Relaxed structures: SrCaGe2Se4

Biaxial strain was applied to SrCaGe2Se4 in the (001) plane. Positive strain is tensile. Indices refer to the conventional cell of the ordered crystal (P2/m). On the hexagonal axes of the simpler crystal in which Ca and Sr aren't told apart, (001) is of the type {0001}. The atoms and the rest of the lattice relaxed, so that the only stress is the imposed one.

SrCaGe2Se4 (P2/m), relaxed in r2SCAN (our DFT code):
{"group": "P2/m", "cell": {"a": 7.223, "b": 4.167, "c": 7.242, "beta": 109.36}, "sites": [["Ca", "1e", 0.5, 0.5, 0], ["Ge", "1f", 0, 0.5, 0.5], ["Ge", "1g", 0.5, 0, 0.5], ["Se", "2m", 0.2522, 0, 0.7354], ["Se", "2n", 0.2636, 0.5, 0.2685], ["Sr", "1a", 0, 0, 0]]}

SrCaGe2Se4 (P2/m), relaxed in PBEsol (our DFT code):
{"group": "P2/m", "cell": {"a": 7.126, "b": 4.112, "c": 7.176, "beta": 109.28}, "sites": [["Ca", "1e", 0.5, 0.5, 0], ["Ge", "1f", 0, 0.5, 0.5], ["Ge", "1g", 0.5, 0, 0.5], ["Se", "2m", 0.2518, 0, 0.7341], ["Se", "2n", 0.2639, 0.5, 0.2696], ["Sr", "1a", 0, 0, 0]]}

SrCaGe2Se4 (P2/m), relaxed in optB88-vdW (VASP):
{"group": "P2/m", "cell": {"a": 7.257, "b": 4.188, "c": 7.266, "beta": 109.4}, "sites": [["Ca", "1e", 0.5, 0.5, 0], ["Ge", "1f", 0, 0.5, 0.5], ["Ge", "1g", 0.5, 0, 0.5], ["Se", "2m", 0.2538, 0, 0.739], ["Se", "2n", 0.263, 0.5, 0.2653], ["Sr", "1a", 0, 0, 0]]}

SrCaGe2Se4 (P2/m), relaxed in r2SCAN+rVV10 (our DFT code):
{"group": "P2/m", "cell": {"a": 7.185, "b": 4.145, "c": 7.213, "beta": 109.34}, "sites": [["Ca", "1e", 0.5, 0.5, 0], ["Ge", "1f", 0, 0.5, 0.5], ["Ge", "1g", 0.5, 0, 0.5], ["Se", "2m", 0.2523, 0, 0.7353], ["Se", "2n", 0.2637, 0.5, 0.2686], ["Sr", "1a", 0, 0, 0]]}

SrCaGe2Se4 (P2/m), relaxed in WC (SIESTA):
{"group": "P2/m", "cell": {"a": 7.182, "b": 4.145, "c": 7.202, "beta": 109.37}, "sites": [["Ca", "1e", 0.5, 0.5, 0], ["Ge", "1f", 0, 0.5, 0.5], ["Ge", "1g", 0.5, 0, 0.5], ["Se", "2m", 0.2524, 0, 0.7366], ["Se", "2n", 0.263, 0.5, 0.2672], ["Sr", "1a", 0, 0, 0]]}

SrCaGe2Se4 (P2/m), -2.4% biaxial strain in the (001) plane, relaxed in r2SCAN (our DFT code):
{"group": "P2/m", "cell": {"a": 7.05, "b": 4.068, "c": 7.353, "beta": 108.59}, "sites": [["Ca", "1e", 0.5, 0.5, 0], ["Ge", "1f", 0, 0.5, 0.5], ["Ge", "1g", 0.5, 0, 0.5], ["Se", "2m", 0.2522, 0, 0.7353], ["Se", "2n", 0.2637, 0.5, 0.2692], ["Sr", "1a", 0, 0, 0]]}

SrCaGe2Se4 (P2/m), -2.4% biaxial strain in the (001) plane, relaxed in PBEsol (our DFT code):
{"group": "P2/m", "cell": {"a": 6.955, "b": 4.013, "c": 7.295, "beta": 108.48}, "sites": [["Ca", "1e", 0.5, 0.5, 0], ["Ge", "1f", 0, 0.5, 0.5], ["Ge", "1g", 0.5, 0, 0.5], ["Se", "2m", 0.2518, 0, 0.7341], ["Se", "2n", 0.2639, 0.5, 0.2702], ["Sr", "1a", 0, 0, 0]]}

SrCaGe2Se4 (P2/m), -2.4% biaxial strain in the (001) plane, relaxed in optB88-vdW (VASP):
{"group": "P2/m", "cell": {"a": 7.084, "b": 4.087, "c": 7.385, "beta": 108.59}, "sites": [["Ca", "1e", 0.5, 0.5, 0], ["Ge", "1f", 0, 0.5, 0.5], ["Ge", "1g", 0.5, 0, 0.5], ["Se", "2m", 0.2538, 0, 0.7388], ["Se", "2n", 0.263, 0.5, 0.266], ["Sr", "1a", 0, 0, 0]]}

SrCaGe2Se4 (P2/m), -2.4% biaxial strain in the (001) plane, relaxed in r2SCAN+rVV10 (our DFT code):
{"group": "P2/m", "cell": {"a": 7.012, "b": 4.046, "c": 7.327, "beta": 108.55}, "sites": [["Ca", "1e", 0.5, 0.5, 0], ["Ge", "1f", 0, 0.5, 0.5], ["Ge", "1g", 0.5, 0, 0.5], ["Se", "2m", 0.2522, 0, 0.7352], ["Se", "2n", 0.2637, 0.5, 0.2693], ["Sr", "1a", 0, 0, 0]]}

SrCaGe2Se4 (P2/m), -2.4% biaxial strain in the (001) plane, relaxed in WC (SIESTA):
{"group": "P2/m", "cell": {"a": 7.01, "b": 4.046, "c": 7.327, "beta": 108.56}, "sites": [["Ca", "1e", 0.5, 0.5, 0], ["Ge", "1f", 0, 0.5, 0.5], ["Ge", "1g", 0.5, 0, 0.5], ["Se", "2m", 0.2525, 0, 0.7367], ["Se", "2n", 0.263, 0.5, 0.2677], ["Sr", "1a", 0, 0, 0]]}

SrCaGe2Se4 (P2/m), -1.2% biaxial strain in the (001) plane, relaxed in r2SCAN (our DFT code):
{"group": "P2/m", "cell": {"a": 7.136, "b": 4.118, "c": 7.297, "beta": 108.97}, "sites": [["Ca", "1e", 0.5, 0.5, 0], ["Ge", "1f", 0, 0.5, 0.5], ["Ge", "1g", 0.5, 0, 0.5], ["Se", "2m", 0.2522, 0, 0.7354], ["Se", "2n", 0.2636, 0.5, 0.2689], ["Sr", "1a", 0, 0, 0]]}

SrCaGe2Se4 (P2/m), -1.2% biaxial strain in the (001) plane, relaxed in PBEsol (our DFT code):
{"group": "P2/m", "cell": {"a": 7.04, "b": 4.063, "c": 7.236, "beta": 108.87}, "sites": [["Ca", "1e", 0.5, 0.5, 0], ["Ge", "1f", 0, 0.5, 0.5], ["Ge", "1g", 0.5, 0, 0.5], ["Se", "2m", 0.2518, 0, 0.7342], ["Se", "2n", 0.264, 0.5, 0.2699], ["Sr", "1a", 0, 0, 0]]}

SrCaGe2Se4 (P2/m), -1.2% biaxial strain in the (001) plane, relaxed in optB88-vdW (VASP):
{"group": "P2/m", "cell": {"a": 7.171, "b": 4.137, "c": 7.325, "beta": 108.99}, "sites": [["Ca", "1e", 0.5, 0.5, 0], ["Ge", "1f", 0, 0.5, 0.5], ["Ge", "1g", 0.5, 0, 0.5], ["Se", "2m", 0.2538, 0, 0.7389], ["Se", "2n", 0.263, 0.5, 0.2657], ["Sr", "1a", 0, 0, 0]]}

SrCaGe2Se4 (P2/m), -1.2% biaxial strain in the (001) plane, relaxed in r2SCAN+rVV10 (our DFT code):
{"group": "P2/m", "cell": {"a": 7.099, "b": 4.096, "c": 7.27, "beta": 108.94}, "sites": [["Ca", "1e", 0.5, 0.5, 0], ["Ge", "1f", 0, 0.5, 0.5], ["Ge", "1g", 0.5, 0, 0.5], ["Se", "2m", 0.2522, 0, 0.7353], ["Se", "2n", 0.2637, 0.5, 0.269], ["Sr", "1a", 0, 0, 0]]}

SrCaGe2Se4 (P2/m), -1.2% biaxial strain in the (001) plane, relaxed in WC (SIESTA):
{"group": "P2/m", "cell": {"a": 7.096, "b": 4.095, "c": 7.263, "beta": 108.97}, "sites": [["Ca", "1e", 0.5, 0.5, 0], ["Ge", "1f", 0, 0.5, 0.5], ["Ge", "1g", 0.5, 0, 0.5], ["Se", "2m", 0.2524, 0, 0.7366], ["Se", "2n", 0.263, 0.5, 0.2675], ["Sr", "1a", 0, 0, 0]]}

SrCaGe2Se4 (P2/m), +1.2% biaxial strain in the (001) plane, relaxed in r2SCAN (our DFT code):
{"group": "P2/m", "cell": {"a": 7.185, "b": 4.218, "c": 7.31, "beta": 109.77}, "sites": [["Ca", "1f", 0, 0.5, 0.5], ["Ge", "1e", 0.5, 0.5, 0], ["Ge", "1g", 0.5, 0, 0.5], ["Se", "2m", 0.2646, 0, 0.7477], ["Se", "2n", 0.2681, 0.5, 0.2636], ["Sr", "1a", 0, 0, 0]]}

SrCaGe2Se4 (P2/m), +1.2% biaxial strain in the (001) plane, relaxed in PBEsol (our DFT code):
{"group": "P2/m", "cell": {"a": 7.115, "b": 4.161, "c": 7.211, "beta": 109.69}, "sites": [["Ca", "1f", 0, 0.5, 0.5], ["Ge", "1e", 0.5, 0.5, 0], ["Ge", "1g", 0.5, 0, 0.5], ["Se", "2m", 0.2659, 0, 0.7482], ["Se", "2n", 0.2693, 0.5, 0.2639], ["Sr", "1a", 0, 0, 0]]}

SrCaGe2Se4 (P2/m), +1.2% biaxial strain in the (001) plane, relaxed in optB88-vdW (VASP):
{"group": "P2/m", "cell": {"a": 7.205, "b": 4.238, "c": 7.345, "beta": 109.81}, "sites": [["Ca", "1f", 0, 0.5, 0.5], ["Ge", "1e", 0.5, 0.5, 0], ["Ge", "1g", 0.5, 0, 0.5], ["Se", "2m", 0.261, 0, 0.7461], ["Se", "2n", 0.2648, 0.5, 0.2629], ["Sr", "1a", 0, 0, 0]]}

SrCaGe2Se4 (P2/m), +1.2% biaxial strain in the (001) plane, relaxed in r2SCAN+rVV10 (our DFT code):
{"group": "P2/m", "cell": {"a": 7.154, "b": 4.195, "c": 7.271, "beta": 109.75}, "sites": [["Ca", "1f", 0, 0.5, 0.5], ["Ge", "1e", 0.5, 0.5, 0], ["Ge", "1g", 0.5, 0, 0.5], ["Se", "2m", 0.2647, 0, 0.7477], ["Se", "2n", 0.2682, 0.5, 0.2637], ["Sr", "1a", 0, 0, 0]]}

SrCaGe2Se4 (P2/m), +1.2% biaxial strain in the (001) plane, relaxed in WC (SIESTA):
{"group": "P2/m", "cell": {"a": 7.14, "b": 4.195, "c": 7.268, "beta": 109.79}, "sites": [["Ca", "1f", 0, 0.5, 0.5], ["Ge", "1e", 0.5, 0.5, 0], ["Ge", "1g", 0.5, 0, 0.5], ["Se", "2m", 0.2634, 0, 0.7475], ["Se", "2n", 0.2669, 0.5, 0.263], ["Sr", "1a", 0, 0, 0]]}

SrCaGe2Se4 (P2/m), +2.4% biaxial strain in the (001) plane, relaxed in r2SCAN (our DFT code):
{"group": "P2/m", "cell": {"a": 7.127, "b": 4.268, "c": 7.396, "beta": 110.18}, "sites": [["Ca", "1f", 0, 0.5, 0.5], ["Ge", "1e", 0.5, 0.5, 0], ["Ge", "1g", 0.5, 0, 0.5], ["Se", "2m", 0.2646, 0, 0.7477], ["Se", "2n", 0.2676, 0.5, 0.2636], ["Sr", "1a", 0, 0, 0]]}

SrCaGe2Se4 (P2/m), +2.4% biaxial strain in the (001) plane, relaxed in PBEsol (our DFT code):
{"group": "P2/m", "cell": {"a": 7.053, "b": 4.211, "c": 7.297, "beta": 110.12}, "sites": [["Ca", "1f", 0, 0.5, 0.5], ["Ge", "1e", 0.5, 0.5, 0], ["Ge", "1g", 0.5, 0, 0.5], ["Se", "2m", 0.2659, 0, 0.7482], ["Se", "2n", 0.269, 0.5, 0.2639], ["Sr", "1a", 0, 0, 0]]}

SrCaGe2Se4 (P2/m), +2.4% biaxial strain in the (001) plane, relaxed in optB88-vdW (VASP):
{"group": "P2/m", "cell": {"a": 7.143, "b": 4.288, "c": 7.432, "beta": 110.24}, "sites": [["Ca", "1f", 0, 0.5, 0.5], ["Ge", "1e", 0.5, 0.5, 0], ["Ge", "1g", 0.5, 0, 0.5], ["Se", "2m", 0.261, 0, 0.7461], ["Se", "2n", 0.2644, 0.5, 0.2629], ["Sr", "1a", 0, 0, 0]]}

SrCaGe2Se4 (P2/m), +2.4% biaxial strain in the (001) plane, relaxed in r2SCAN+rVV10 (our DFT code):
{"group": "P2/m", "cell": {"a": 7.094, "b": 4.245, "c": 7.357, "beta": 110.17}, "sites": [["Ca", "1f", 0, 0.5, 0.5], ["Ge", "1e", 0.5, 0.5, 0], ["Ge", "1g", 0.5, 0, 0.5], ["Se", "2m", 0.2647, 0, 0.7477], ["Se", "2n", 0.2678, 0.5, 0.2636], ["Sr", "1a", 0, 0, 0]]}

SrCaGe2Se4 (P2/m), +2.4% biaxial strain in the (001) plane, relaxed in WC (SIESTA):
{"group": "P2/m", "cell": {"a": 7.074, "b": 4.245, "c": 7.355, "beta": 110.23}, "sites": [["Ca", "1f", 0, 0.5, 0.5], ["Ge", "1e", 0.5, 0.5, 0], ["Ge", "1g", 0.5, 0, 0.5], ["Se", "2m", 0.2634, 0, 0.7475], ["Se", "2n", 0.2666, 0.5, 0.2631], ["Sr", "1a", 0, 0, 0]]}

SrCaGe2Se4 (P2/m), +2.4% biaxial strain in the (001) plane, other dimensions held, relaxed in r2SCAN (our DFT code):
{"group": "P2/m", "cell": {"a": 7.261, "b": 4.268, "c": 7.396, "beta": 109.79}, "sites": [["Ca", "1f", 0, 0.5, 0.5], ["Ge", "1e", 0.5, 0.5, 0], ["Ge", "1g", 0.5, 0, 0.5], ["Se", "2m", 0.2645, 0, 0.7478], ["Se", "2n", 0.2678, 0.5, 0.2634], ["Sr", "1a", 0, 0, 0]]}

SrCaGe2Se4 (P2/m), +2.4% biaxial strain in the (001) plane, other dimensions held, relaxed in PBEsol (our DFT code):
{"group": "P2/m", "cell": {"a": 7.195, "b": 4.211, "c": 7.297, "beta": 109.71}, "sites": [["Ca", "1f", 0, 0.5, 0.5], ["Ge", "1e", 0.5, 0.5, 0], ["Ge", "1g", 0.5, 0, 0.5], ["Se", "2m", 0.2659, 0, 0.7484], ["Se", "2n", 0.2693, 0.5, 0.2638], ["Sr", "1a", 0, 0, 0]]}

SrCaGe2Se4 (P2/m), +2.4% biaxial strain in the (001) plane, other dimensions held, relaxed in optB88-vdW (VASP):
{"group": "P2/m", "cell": {"a": 7.285, "b": 4.288, "c": 7.432, "beta": 109.83}, "sites": [["Ca", "1f", 0, 0.5, 0.5], ["Ge", "1e", 0.5, 0.5, 0], ["Ge", "1g", 0.5, 0, 0.5], ["Se", "2m", 0.2609, 0, 0.7462], ["Se", "2n", 0.2646, 0.5, 0.2627], ["Sr", "1a", 0, 0, 0]]}

SrCaGe2Se4 (P2/m), +2.4% biaxial strain in the (001) plane, other dimensions held, relaxed in r2SCAN+rVV10 (our DFT code):
{"group": "P2/m", "cell": {"a": 7.232, "b": 4.245, "c": 7.357, "beta": 109.77}, "sites": [["Ca", "1f", 0, 0.5, 0.5], ["Ge", "1e", 0.5, 0.5, 0], ["Ge", "1g", 0.5, 0, 0.5], ["Se", "2m", 0.2646, 0, 0.7478], ["Se", "2n", 0.268, 0.5, 0.2635], ["Sr", "1a", 0, 0, 0]]}

SrCaGe2Se4 (P2/m), +2.4% biaxial strain in the (001) plane, other dimensions held, relaxed in WC (SIESTA):
{"group": "P2/m", "cell": {"a": 7.221, "b": 4.245, "c": 7.355, "beta": 109.8}, "sites": [["Ca", "1f", 0, 0.5, 0.5], ["Ge", "1e", 0.5, 0.5, 0], ["Ge", "1g", 0.5, 0, 0.5], ["Se", "2m", 0.2637, 0, 0.7476], ["Se", "2n", 0.2671, 0.5, 0.2631], ["Sr", "1a", 0, 0, 0]]}
